Relaxed structures: La2B3C

In La2B3C, every B atom was replaced by Al, P or Ga. Each began in the structure of La2B3C, and the atoms and the lattice relaxed within its symmetry.

La2B3C (Imm2), relaxed in PBEsol (our DFT code):
{"group": "Imm2", "cell": {"a": 3.129, "b": 8.819, "c": 5.409}, "sites": [["B", "2a", 0, 0, 0.3231], ["B", "2a", 0, 0, 0.6715], ["B", "2b", 0, 0.5, 0.3462], ["C", "2b", 0, 0.5, 0.6599], ["La", "4d", 0, 0.2531, 0.9996]]}

La2B3C (Imm2), relaxed in MS0 (VASP):
{"group": "Imm2", "cell": {"a": 3.12, "b": 8.972, "c": 5.386}, "sites": [["B", "2a", 0, 0, 0.324], ["B", "2a", 0, 0, 0.6725], ["B", "2b", 0, 0.5, 0.3451], ["C", "2b", 0, 0.5, 0.6594], ["La", "4d", 0, 0.2533, 0.9995]]}

La2Al3C (Imm2), unstable to distortion according to a learned potential, relaxed in MS0 (VASP):
{"group": "Imm2", "cell": {"a": 3.954, "b": 9.402, "c": 6.889}, "sites": [["Al", "2a", 0, 0, 0.2914], ["Al", "2a", 0, 0, 0.6645], ["Al", "2b", 0, 0.5, 0.3878], ["C", "2b", 0, 0.5, 0.6781], ["La", "4d", 0, 0.2634, 0.9891]]}

La2Al3C (Imm2), unstable to distortion according to a learned potential, relaxed in r2SCAN (our DFT code):
{"group": "Imm2", "cell": {"a": 3.86, "b": 9.562, "c": 6.989}, "sites": [["Al", "2a", 0, 0, 0.291], ["Al", "2a", 0, 0, 0.6595], ["Al", "2b", 0, 0.5, 0.3896], ["C", "2b", 0, 0.5, 0.6748], ["La", "4d", 0, 0.2611, 0.9926]]}

La2CP3 (Imm2), unstable to distortion according to a learned potential, relaxed in MS0 (VASP):
{"group": "Imm2", "cell": {"a": 4.21, "b": 8.141, "c": 7.301}, "sites": [["C", "2a", 0, 0, 0.7228], ["La", "4d", 0, 0.244, 0.9518], ["P", "2a", 0, 0, 0.4749], ["P", "2b", 0, 0.5, 0.2983], ["P", "2b", 0, 0.5, 0.6004]]}

La2CP3 (Imm2), unstable to distortion according to a learned potential, relaxed in r2SCAN (our DFT code):
{"group": "Imm2", "cell": {"a": 4.207, "b": 8.169, "c": 7.214}, "sites": [["C", "2b", 0, 0.5, 0.2831], ["La", "4d", 0, 0.2551, 0.0403], ["P", "2a", 0, 0, 0.3979], ["P", "2a", 0, 0, 0.7033], ["P", "2b", 0, 0.5, 0.5352]]}

La2Ga3C (Imm2), unstable to distortion according to a learned potential, relaxed in MS0 (VASP):
{"group": "Imm2", "cell": {"a": 3.988, "b": 8.99, "c": 6.809}, "sites": [["C", "2b", 0, 0.5, 0.6703], ["Ga", "2a", 0, 0, 0.3038], ["Ga", "2a", 0, 0, 0.6664], ["Ga", "2b", 0, 0.5, 0.3747], ["La", "4d", 0, 0.2582, 0.9924]]}

La2Ga3C (Imm2), unstable to distortion according to a learned potential, relaxed in r2SCAN (our DFT code):
{"group": "Imm2", "cell": {"a": 3.984, "b": 9.108, "c": 6.827}, "sites": [["C", "2b", 0, 0.5, 0.669], ["Ga", "2a", 0, 0, 0.3038], ["Ga", "2a", 0, 0, 0.6683], ["Ga", "2b", 0, 0.5, 0.3708], ["La", "4d", 0, 0.2575, 0.994]]}

La2Ga3C (Imm2), unstable to distortion according to a learned potential, relaxed in HSE06 (our DFT code):
{"group": "Imm2", "cell": {"a": 3.984, "b": 9.068, "c": 6.838}, "sites": [["C", "2b", 0, 0.5, 0.6698], ["Ga", "2a", 0, 0, 0.3035], ["Ga", "2a", 0, 0, 0.6676], ["Ga", "2b", 0, 0.5, 0.3714], ["La", "4d", 0, 0.2575, 0.9938]]}

La2CP3 (Imm2), held on the lattice of La2B3C, relaxed in PBEsol (our DFT code):
{"group": "Imm2", "cell": {"a": 3.129, "b": 8.819, "c": 5.409}, "sites": [["C", "2b", 0, 0.5, 0.6855], ["La", "4d", 0, 0.2605, 0.9942], ["P", "2a", 0, 0, 0.2919], ["P", "2a", 0, 0, 0.6565], ["P", "2b", 0, 0.5, 0.3776]]}

La2CP3 (Imm2), held on the lattice of La2B3C, relaxed in MS0 (VASP):
{"group": "Imm2", "cell": {"a": 3.12, "b": 8.972, "c": 5.386}, "sites": [["C", "2b", 0, 0.5, 0.6861], ["La", "4d", 0, 0.2615, 0.9941], ["P", "2a", 0, 0, 0.2899], ["P", "2a", 0, 0, 0.6567], ["P", "2b", 0, 0.5, 0.379]]}

La2CP3 (Imm2), held on the lattice of La2B3C, relaxed in r2SCAN (our DFT code):
{"group": "Imm2", "cell": {"a": 3.164, "b": 8.943, "c": 5.465}, "sites": [["C", "2b", 0, 0.5, 0.6841], ["La", "4d", 0, 0.2615, 0.9942], ["P", "2a", 0, 0, 0.2924], ["P", "2a", 0, 0, 0.6575], ["P", "2b", 0, 0.5, 0.3776]]}
